Relaxed structures: Hf2TiMoN4

Hydrostatic pressure was applied to Hf2TiMoN4. The atoms and the lattice relaxed at each pressure.

Hf2TiMoN4 (P4mm), at 3 GPa, relaxed in r2SCAN (VASP):
{"group": "P4mm", "cell": {"a": 3.115, "c": 8.819}, "sites": [["Hf", "1a", 0, 0, 0.4905], ["Hf", "1b", 0.5, 0.5, 0.7661], ["Mo", "1a", 0, 0, 0.0084], ["N", "1a", 0, 0, 0.2512], ["N", "1a", 0, 0, 0.7461], ["N", "1b", 0.5, 0.5, 0.0063], ["N", "1b", 0.5, 0.5, 0.4988], ["Ti", "1b", 0.5, 0.5, 0.2326]]}

Hf2TiMoN4 (P4mm), at 3 GPa, relaxed in PBE (VASP):
{"group": "P4mm", "cell": {"a": 3.126, "c": 8.834}, "sites": [["Hf", "1a", 0, 0, 0.4904], ["Hf", "1b", 0.5, 0.5, 0.7645], ["Mo", "1a", 0, 0, 0.0094], ["N", "1a", 0, 0, 0.2497], ["N", "1a", 0, 0, 0.7476], ["N", "1b", 0.5, 0.5, 0.0063], ["N", "1b", 0.5, 0.5, 0.4978], ["Ti", "1b", 0.5, 0.5, 0.2345]]}

Hf2TiMoN4 (P4mm), at 6 GPa, relaxed in r2SCAN (VASP):
{"group": "P4mm", "cell": {"a": 3.105, "c": 8.785}, "sites": [["Hf", "1a", 0, 0, 0.4908], ["Hf", "1b", 0.5, 0.5, 0.7657], ["Mo", "1a", 0, 0, 0.0081], ["N", "1a", 0, 0, 0.251], ["N", "1a", 0, 0, 0.746], ["N", "1b", 0.5, 0.5, 0.0065], ["N", "1b", 0.5, 0.5, 0.4985], ["Ti", "1b", 0.5, 0.5, 0.2335]]}

Hf2TiMoN4 (P4mm), at 6 GPa, relaxed in PBE (VASP):
{"group": "P4mm", "cell": {"a": 3.116, "c": 8.8}, "sites": [["Hf", "1a", 0, 0, 0.4906], ["Hf", "1b", 0.5, 0.5, 0.764], ["Mo", "1a", 0, 0, 0.009], ["N", "1a", 0, 0, 0.2495], ["N", "1a", 0, 0, 0.7476], ["N", "1b", 0.5, 0.5, 0.0065], ["N", "1b", 0.5, 0.5, 0.4975], ["Ti", "1b", 0.5, 0.5, 0.2353]]}

Hf2TiMoN4 (P4mm), at 9 GPa, relaxed in r2SCAN (VASP):
{"group": "P4mm", "cell": {"a": 3.096, "c": 8.753}, "sites": [["Hf", "1a", 0, 0, 0.491], ["Hf", "1b", 0.5, 0.5, 0.7653], ["Mo", "1a", 0, 0, 0.0077], ["N", "1a", 0, 0, 0.2507], ["N", "1a", 0, 0, 0.7459], ["N", "1b", 0.5, 0.5, 0.0068], ["N", "1b", 0.5, 0.5, 0.4982], ["Ti", "1b", 0.5, 0.5, 0.2343]]}

Hf2TiMoN4 (P4mm), at 9 GPa, relaxed in PBE (VASP):
{"group": "P4mm", "cell": {"a": 3.105, "c": 8.768}, "sites": [["Hf", "1a", 0, 0, 0.4909], ["Hf", "1b", 0.5, 0.5, 0.7636], ["Mo", "1a", 0, 0, 0.0086], ["N", "1a", 0, 0, 0.2493], ["N", "1a", 0, 0, 0.7476], ["N", "1b", 0.5, 0.5, 0.0067], ["N", "1b", 0.5, 0.5, 0.4973], ["Ti", "1b", 0.5, 0.5, 0.236]]}
